Relaxed structures: Cd6S5Se

The amount of As in Cd6S5Se was varied, by putting it in place of one S atom (site 5 of 5) in cells of 24 and 12 atoms. In each cell the atoms and the lattice relaxed.

As substituting for S (site 5 of 5) in Cd6S5Se (Cm), 10% As, relaxed in r2SCAN (VASP):
24
Lattice="-0.0017 -4.1501 6.8786 -0.0059 -4.1512 -6.8794 11.0327 2.0851 0.0035" pbc="T T T"
S 2.433 -4.152 -6.023
Cd 2.476 -4.149 -3.47
Cd 9.806 -4.14 -3.406
Cd 6.108 -2.077 -3.348
S 1.22 -6.224 -2.587
S 4.866 -4.164 -2.58
As 1.162 -2.072 -2.581
S 8.544 -2.069 -2.601
Cd 8.662 -2.039 -0.05
Cd 1.218 -6.222 -0.001
Cd 8.656 -6.244 -0.04
Cd 4.811 -4.151 -0.033
Cd 1.201 -2.076 0.014
Cd 4.813 0.012 -0.041
S 9.827 -4.142 0.796
Se 6.16 -6.223 0.873
S 2.437 -4.148 0.864
Se 6.162 -2.068 0.853
S 9.837 0.006 0.914
Cd 2.491 -4.156 3.421
Cd 9.778 -4.154 3.373
Cd 6.163 -2.056 3.504
S 4.888 -4.117 4.291
S 8.575 -2.069 4.286

As substituting for S (site 5 of 5) in Cd6S5Se (Cm), 10% As, relaxed in PBEsol (VASP):
24
Lattice="-0.0025 -4.1125 6.8247 -0.0061 -4.1129 -6.8251 10.9349 2.0673 0.0029" pbc="T T T"
S 2.411 -4.114 -5.973
Cd 2.452 -4.112 -3.442
Cd 9.717 -4.099 -3.381
Cd 6.049 -2.059 -3.321
S 1.204 -6.166 -2.564
S 4.818 -4.126 -2.557
As 1.149 -2.051 -2.558
S 8.466 -2.048 -2.583
Cd 8.589 -2.019 -0.055
Cd 1.208 -6.165 -0.002
Cd 8.584 -6.187 -0.046
Cd 4.766 -4.114 -0.032
Cd 1.192 -2.059 0.017
Cd 4.768 0.013 -0.043
S 9.74 -4.103 0.79
Se 6.11 -2.049 0.848
Se 6.109 -6.167 0.868
S 2.415 -4.111 0.861
S 9.752 0.007 0.906
Cd 9.686 -4.117 3.34
Cd 2.468 -4.114 3.396
Cd 6.108 -2.035 3.478
S 4.843 -4.078 4.258
S 8.501 -2.05 4.25

As substituting for S (site 5 of 5) in Cd6S5Se (Cm), 20% As, relaxed in r2SCAN (VASP):
12
Lattice="0 4.0859 0 0.0057 -0.0001 6.9509 11.1728 -2.0431 0.0091" pbc="T T T"
Cd 1.228 2.043 0.049
S 2.518 0 0.896
S 9.966 0 0.873
Se 6.268 2.043 0.867
Cd 2.585 0 3.442
Cd 9.886 0 3.44
Cd 6.227 2.043 3.517
S 4.959 0 4.349
S 8.629 2.043 4.335
As 1.148 2.043 4.386
Cd 4.884 0 6.899
Cd 8.772 2.043 6.887

As substituting for S (site 5 of 5) in Cd6S5Se (Cm), 20% As, relaxed in PBEsol (VASP):
12
Lattice="0.0001 4.0633 0 0.0074 -0.0002 6.8898 11.0468 -2.0315 0.012" pbc="T T T"
Cd 1.22 2.03 0.049
S 2.482 -0.001 0.892
S 9.851 -0.001 0.864
Se 6.197 2.032 0.861
Cd 2.55 -0.001 3.419
Cd 9.775 0.002 3.409
Cd 6.154 2.033 3.49
S 4.907 0.001 4.313
As 1.141 2.031 4.347
S 8.539 2.033 4.295
Cd 4.827 0 6.841
Cd 8.681 2.03 6.824
